Relaxed structures: RuNi2Cu

One point defect at a time was put into RuNi2Cu: Ni vacancy; Ru-on-Cu antisite; Ru vacancy. The perfect cell has 36 atoms. Its lattice was held, and the atoms relaxed.

RuNi2Cu (P-6m2), relaxed in r2SCAN:
{"group": "P-6m2", "cell": {"a": 2.575, "c": 8.109}, "sites": [["Cu", "1b", 0, 0, 0.5], ["Ni", "2h", "1/3", "2/3", 0.2512], ["Ru", "1a", 0, 0, 0]]}

RuNi2Cu (P-6m2), relaxed in r2SCAN+rVV10:
{"group": "P-6m2", "cell": {"a": 2.566, "c": 8.081}, "sites": [["Cu", "1b", 0, 0, 0.5], ["Ni", "2h", "1/3", "2/3", 0.2515], ["Ru", "1a", 0, 0, 0]]}

A neutral Ni vacancy in RuNi2Cu (P-6m2), 36-atom cell, relaxed in r2SCAN:
{"group": "P3m1", "cell": {"a": 7.725, "c": 8.109}, "sites": [["Cu", "3d", 0.2209, 0.1105, 0.4963], ["Cu", "3d", 0.2214, 0.4427, 0.5005], ["Cu", "3d", 0.5555, 0.111, 0.4996], ["Ni", "1a", 0, 0, 0.7461], ["Ni", "1b", "1/3", "2/3", 0.2526], ["Ni", "1b", "1/3", "2/3", 0.7499], ["Ni", "1c", "2/3", "1/3", 0.25], ["Ni", "1c", "2/3", "1/3", 0.7497], ["Ni", "6e", 0.3329, 0.0003, 0.2506], ["Ni", "6e", 0.3332, 0.001, 0.7496], ["Ru", "3d", 0.217, 0.1085, 0.0016], ["Ru", "3d", 0.2221, 0.4441, 0.0021], ["Ru", "3d", 0.5555, 0.1109, 0.9995]]}

A neutral Ni vacancy in RuNi2Cu (P-6m2), 36-atom cell, relaxed in PBEsol:
{"group": "P3m1", "cell": {"a": 7.692, "c": 8.095}, "sites": [["Cu", "3d", 0.2206, 0.1103, 0.4962], ["Cu", "3d", 0.2214, 0.4429, 0.5005], ["Cu", "3d", 0.5555, 0.1109, 0.4996], ["Ni", "1a", 0, 0, 0.7465], ["Ni", "1b", "1/3", "2/3", 0.2525], ["Ni", "1b", "1/3", "2/3", 0.7497], ["Ni", "1c", "2/3", "1/3", 0.2502], ["Ni", "1c", "2/3", "1/3", 0.7495], ["Ni", "6e", 0.3326, 0.0001, 0.2508], ["Ni", "6e", 0.3331, 0.0009, 0.7494], ["Ru", "3d", 0.2173, 0.1086, 0.0019], ["Ru", "3d", 0.2221, 0.4441, 0.0018], ["Ru", "3d", 0.5554, 0.1109, 0.9997]]}

A neutral Ni vacancy in RuNi2Cu (P-6m2), 36-atom cell, relaxed in r2SCAN+rVV10:
{"group": "P3m1", "cell": {"a": 7.699, "c": 8.081}, "sites": [["Cu", "3d", 0.2205, 0.1103, 0.496], ["Cu", "3d", 0.2214, 0.4429, 0.5006], ["Cu", "3d", 0.5555, 0.111, 0.4996], ["Ni", "1a", 0, 0, 0.7459], ["Ni", "1b", "1/3", "2/3", 0.253], ["Ni", "1b", "1/3", "2/3", 0.7495], ["Ni", "1c", "2/3", "1/3", 0.2504], ["Ni", "1c", "2/3", "1/3", 0.7492], ["Ni", "6e", 0.3327, 0.0001, 0.2511], ["Ni", "6e", 0.3331, 0.001, 0.7492], ["Ru", "3d", 0.217, 0.1085, 0.002], ["Ru", "3d", 0.2221, 0.4442, 0.0019], ["Ru", "3d", 0.5555, 0.1109, 0.9995]]}

A neutral Ru-on-Cu antisite in RuNi2Cu (P-6m2), 36-atom cell, spin-polarized, relaxed in r2SCAN:
{"group": "P-6m2", "cell": {"a": 7.725, "c": 8.109}, "sites": [["Cu", "1b", 0, 0, 0.5], ["Cu", "1d", "1/3", "2/3", 0.5], ["Cu", "6m", 0.0041, 0.3331, 0.5], ["Ni", "6n", 0.111, 0.2219, 0.2498], ["Ni", "6n", 0.111, 0.5555, 0.251], ["Ni", "6n", 0.444, 0.222, 0.2528], ["Ru", "1a", 0, 0, 0], ["Ru", "1c", "1/3", "2/3", 0], ["Ru", "1e", "2/3", "1/3", 0], ["Ru", "1f", "2/3", "1/3", 0.5], ["Ru", "6l", 0.3332, 0, 0]]}

A neutral Ru-on-Cu antisite in RuNi2Cu (P-6m2), 36-atom cell, spin-polarized, relaxed in PBEsol:
{"group": "P-6m2", "cell": {"a": 7.692, "c": 8.095}, "sites": [["Cu", "1d", "1/3", "2/3", 0.5], ["Cu", "1f", "2/3", "1/3", 0.5], ["Cu", "6m", 0.0005, 0.337, 0.5], ["Ni", "6n", 0.1113, 0.5556, 0.2498], ["Ni", "6n", 0.1113, 0.2227, 0.2527], ["Ni", "6n", 0.4444, 0.2222, 0.2512], ["Ru", "1a", 0, 0, 0], ["Ru", "1b", 0, 0, 0.5], ["Ru", "1c", "1/3", "2/3", 0], ["Ru", "1e", "2/3", "1/3", 0], ["Ru", "6l", 0, 0.3331, 0]]}

A neutral Ru-on-Cu antisite in RuNi2Cu (P-6m2), 36-atom cell, spin-polarized, relaxed in r2SCAN+rVV10:
{"group": "P-6m2", "cell": {"a": 7.699, "c": 8.081}, "sites": [["Cu", "1b", 0, 0, 0.5], ["Cu", "1d", "1/3", "2/3", 0.5], ["Cu", "6m", 0.0041, 0.333, 0.5], ["Ni", "6n", 0.111, 0.2219, 0.2502], ["Ni", "6n", 0.111, 0.5555, 0.2514], ["Ni", "6n", 0.4438, 0.2219, 0.253], ["Ru", "1a", 0, 0, 0], ["Ru", "1c", "1/3", "2/3", 0], ["Ru", "1e", "2/3", "1/3", 0], ["Ru", "1f", "2/3", "1/3", 0.5], ["Ru", "6l", 0, 0.3332, 0]]}

A neutral Ru vacancy in RuNi2Cu (P-6m2), 36-atom cell, relaxed in r2SCAN:
{"group": "P-6m2", "cell": {"a": 7.725, "c": 8.109}, "sites": [["Cu", "1b", 0, 0, 0.5], ["Cu", "1d", "1/3", "2/3", 0.5], ["Cu", "1f", "2/3", "1/3", 0.5], ["Cu", "6m", 0.001, 0.3316, 0.5], ["Ni", "6n", 0.1071, 0.2141, 0.2436], ["Ni", "6n", 0.1117, 0.5558, 0.2514], ["Ni", "6n", 0.4432, 0.2216, 0.2509], ["Ru", "1c", "1/3", "2/3", 0], ["Ru", "1e", "2/3", "1/3", 0], ["Ru", "6l", 0.334, 0.0006, 0]]}

A neutral Ru vacancy in RuNi2Cu (P-6m2), 36-atom cell, relaxed in PBEsol:
{"group": "P-6m2", "cell": {"a": 7.692, "c": 8.095}, "sites": [["Cu", "1b", 0, 0, 0.5], ["Cu", "1d", "1/3", "2/3", 0.5], ["Cu", "1f", "2/3", "1/3", 0.5], ["Cu", "6m", 0.0011, 0.3317, 0.5], ["Ni", "6n", 0.1072, 0.2144, 0.2439], ["Ni", "6n", 0.1115, 0.5558, 0.2514], ["Ni", "6n", 0.4432, 0.2216, 0.2511], ["Ru", "1c", "1/3", "2/3", 0], ["Ru", "1e", "2/3", "1/3", 0], ["Ru", "6l", 0.3336, 0.0006, 0]]}

A neutral Ru vacancy in RuNi2Cu (P-6m2), 36-atom cell, relaxed in r2SCAN+rVV10:
{"group": "P-6m2", "cell": {"a": 7.699, "c": 8.081}, "sites": [["Cu", "1b", 0, 0, 0.5], ["Cu", "1d", "1/3", "2/3", 0.5], ["Cu", "1f", "2/3", "1/3", 0.5], ["Cu", "6m", 0.0011, 0.3316, 0.5], ["Ni", "6n", 0.107, 0.214, 0.244], ["Ni", "6n", 0.1116, 0.5558, 0.2517], ["Ni", "6n", 0.4433, 0.2217, 0.2514], ["Ru", "1c", "1/3", "2/3", 0], ["Ru", "1e", "2/3", "1/3", 0], ["Ru", "6l", 0.3336, 0.0007, 0]]}
